Relaxed structures: KBiS2

The outermost plane of K on both faces of a (11-20) film of KBiS2 was replaced by Na, Rb or Ag. The film has 20 atoms in its cell. They relaxed, at the in-plane lattice that an earlier step gave it.

A (11-20) film of KBiS2, about 10 Å thick, relaxed in PBEsol (GPAW):
20
Lattice="7.6996 -0.0025 0 -2.1667 6.7381 0 0 0 21.1803" pbc="T T F"
K 3.85 -0.001 6.286
S 1.066 1.644 6.564
S 4.467 5.092 6.564
Bi -1.083 3.369 6.733
Bi 0 0 8.396
S 5.469 1.789 8.478
K 2.766 3.368 8.497
S 0.064 4.946 8.478
K 3.85 -0.001 10.59
S 1.111 1.658 10.59
Bi -1.083 3.369 10.59
S 4.422 5.078 10.59
S 5.469 1.789 12.703
K 2.766 3.368 12.683
S 0.064 4.946 12.703
Bi 0 0 12.785
Bi -1.083 3.369 14.447
S 1.066 1.644 14.616
S 4.467 5.092 14.616
K 3.85 -0.001 14.895

A (11-20) film of KBiS2, about 10 Å thick, with Na for the outermost K, relaxed in PBEsol (GPAW):
20
Lattice="7.6996 -0.0025 0 -2.1667 6.7381 0 0 0 21.6086" pbc="T T F"
S 1.092 1.629 6.792
S 4.441 5.106 6.792
Na 3.85 -0.001 6.926
Bi -1.083 3.369 6.919
Bi 0 0 8.596
S 5.461 1.779 8.658
K 2.766 3.368 8.708
S 0.072 4.956 8.658
K 3.85 -0.001 10.804
S 1.103 1.678 10.804
Bi -1.083 3.369 10.804
S 4.429 5.058 10.804
K 2.766 3.368 12.9
Bi 0 0 13.012
S 5.461 1.779 12.951
S 0.072 4.956 12.951
Na 3.85 -0.001 14.682
Bi -1.083 3.369 14.69
S 1.092 1.629 14.817
S 4.441 5.106 14.817

A (11-20) film of KBiS2, about 10 Å thick, with Rb for the outermost K, relaxed in PBEsol (GPAW):
20
Lattice="7.6996 -0.0025 0 -2.1667 6.7381 0 0 0 21.6086" pbc="T T F"
Rb 3.85 -0.001 6.302
S 1.05 1.652 6.776
S 4.483 5.084 6.776
Bi -1.083 3.369 6.959
Bi 0 0 8.617
S 5.469 1.789 8.703
K 2.766 3.368 8.71
S 0.064 4.946 8.703
K 3.85 -0.001 10.804
S 1.113 1.651 10.804
Bi -1.083 3.369 10.804
S 4.42 5.084 10.804
S 5.469 1.789 12.906
K 2.766 3.368 12.899
S 0.064 4.946 12.906
Bi 0 0 12.991
Bi -1.083 3.369 14.649
S 1.05 1.652 14.833
S 4.483 5.084 14.833
Rb 3.85 -0.001 15.306

A (11-20) film of KBiS2, about 10 Å thick, with Ag for the outermost K, relaxed in PBEsol (GPAW):
20
Lattice="7.6996 -0.0025 0 -2.1667 6.7381 0 0 0 21.6086" pbc="T T F"
S 1.077 1.637 6.809
Bi -1.083 3.369 6.836
S 4.456 5.098 6.809
Ag 3.85 -0.001 7.597
Bi 0 0 8.563
S 5.416 1.719 8.553
S 0.117 5.017 8.553
K 2.766 3.368 8.675
K 3.85 -0.001 10.804
S 1.061 1.712 10.804
Bi -1.083 3.369 10.804
S 4.472 5.024 10.804
K 2.766 3.368 12.934
Bi 0 0 13.045
S 5.416 1.719 13.055
S 0.117 5.017 13.055
Ag 3.85 -0.001 14.011
S 1.077 1.637 14.799
Bi -1.083 3.369 14.773
S 4.456 5.098 14.799
